Tetragonal CrNi6Sb from first principles

The starting structure is a calculated one from the Alexandria database (agm005764936).

We optimised the atoms and lattice with plane-wave PBEsol in VASP, keeping the symmetry. We then ran r2SCAN (VASP) and r2SCAN-L (VASP) on the result. For comparison we relaxed it with the machine-learned potential MACE-MPA-0.

Computing times, on virtual CPUs of a shared Intel Xeon server
Method | k-points | One run
PBEsol (VASP) | 10×10×5 | not given
r2SCAN (VASP) | 10×10×5 | not given
r2SCAN-L (VASP) | 10×10×5 | not given
MACE-MPA-0 | n/a | under 1 s on 1 CPU
PBEsol+DMFT (w2dynamics) | 10×10×6 | 8.6 min on 16 CPUs
One run is the wall time to compute the 8-atom cell from scratch, at fixed geometry with those k-points, plus any analysis of its bands, orbitals and charges, which differs between methods. DMFT's k-points and times are for primitive cells, which can have fewer atoms, and one run covers its bands and all the iterations of its loop.

r2SCAN-L is an orbital-free form of r2SCAN, which takes the density's Laplacian in place of the kinetic energy density. The density of states is a broadened average over interpolated bands, and can be 20% or more from the value at the Fermi level itself. Bulk CrNi6Sb was computed with parallel spins. At its relaxed geometry under PBEsol, the lower of two antiparallel starts ends about 35 meV per magnetic atom higher, and no other order was tried.

data_CrNi6Sb
_symmetry_space_group_name_H-M 'P4/mmm'
_symmetry_Int_Tables_number 123
_cell_length_a 3.6
_cell_length_b 3.6
_cell_length_c 7.143
_cell_angle_alpha 90
_cell_angle_beta 90
_cell_angle_gamma 90
loop_
_atom_site_label
_atom_site_fract_x
_atom_site_fract_y
_atom_site_fract_z
Cr1 0 0 0
Ni1 0.5 0.5 0
Ni2 0.5 0.5 0.5
Ni3 0 0.5 0.2345
Sb1 0 0 0.5

Formation energy (eV/atom): PBEsol gives −0.082, MACE-MPA-0 gives −0.049
Spin moment per atom (μB): PBEsol gives 0.29, r2SCAN gives 0.35, r2SCAN-L gives 0.33
Volume per atom (Å³): PBEsol gives 11.57, MACE-MPA-0 gives 12.11
Bulk modulus (GPa): MACE-MPA-0 gives 180
Density of states at E_F (states/eV per atom): PBEsol gives 1.01, r2SCAN gives 0.91, r2SCAN-L gives 0.92
Highest phonon at Γ (cm⁻¹): PBEsol gives 287, MACE-MPA-0 gives 240

It has no band gap in PBEsol, and the states at the Fermi level are mainly Ni d and Cr d. The hybrid HSE06 in the program VASP has no result, as it failed a test of convergence. Dynamical mean-field theory (PBEsol+DMFT in w2dynamics; U = 4.5 eV and J = 0.7 eV on Cr d; U = 8.5 eV and J = 0.93 eV on Ni d; a static U of 2 eV on Sb p) describes the paramagnet at 600 K. Such results depend on U and J, and some true Mott insulators stay metals. The paramagnet is a bad metal, in which d electrons of Cr scatter too strongly to form quasiparticles, so it has no mass enhancement. It has unscreened d moments of up to 2.5 μB.

At 0 K, PBEsol finds no imaginary vibration at the zone centre.